Computed properties of Ba8P4OH2 (I4/mmm)

Ba8P4OH2 was modelled from Ba8Sb4OH2 (I4/mmm) by replacing Sb by P.

Our DFT code relaxed the cell in PBEsol, with our DFT code's soft PAW datasets, plane waves to 420 eV, Gaussian smearing of 0.02 eV. That geometry also served for the hybrid HSE03 (our DFT code) and BLYP (VASP). A copy was also relaxed with the machine-learned potential MACE-MPA-0.

Computing times, on virtual CPUs of a shared Intel Xeon (Granite Rapids) server
Method | k-points | One run
PBEsol (our DFT code) | 5×5×5 | 54 s on 1 CPU
BLYP (VASP) | 5×5×5 | not given
HSE03 (our DFT code) | 3×3×3 | 3.7 min on 4 CPUs
MACE-MPA-0 | n/a | under 1 s on 1 CPU
One run is the wall time to compute the 15-atom cell from scratch, at fixed geometry with those k-points, plus any analysis of its bands, orbitals and charges, which differs between methods.

A machine-learned potential finds that this structure, once disturbed, distorts and gains at least 6 meV per atom. The formation energy's elemental references include orthorhombic P.

Band gap (eV): PBEsol gives 0.57, HSE03 gives 1.07, BLYP gives 0.66
Formation energy (eV/atom): PBEsol gives −1.130, MACE-MPA-0 gives −1.082
Volume per atom (Å³): PBEsol gives 28.54, MACE-MPA-0 gives 30.24
Harmonic-mean electron mass (m_e): PBEsol gives 0.228
Harmonic-mean hole mass (m_e): PBEsol gives 0.35
Highest TO phonon at Γ (cm⁻¹): PBEsol gives 955, MACE-MPA-0 gives 999

In PBEsol the gap is direct; the valence edge is mainly P p; the conduction edge is mainly Ba d. In VASP, PBEsol gives a volume per atom of 29.24 Å³.

At 0 K, PBEsol finds it unstable, with imaginary vibration at the zone centre (down to 169i cm⁻¹).

Tetragonal, I4/mmm (No. 139), with a = 4.966 Å, c = 34.723 Å
H 4e (0, 0, 0.2715)
O 2a (0, 0, 0)
P 4e (0, 0, 0.4346), 4e (0, 0, 0.1804)
Ba 4c (0, 1/2, 0), 4e (0, 0, 0.0871), 4d (0, 1/2, 1/4), 4e (0, 0, 0.3440)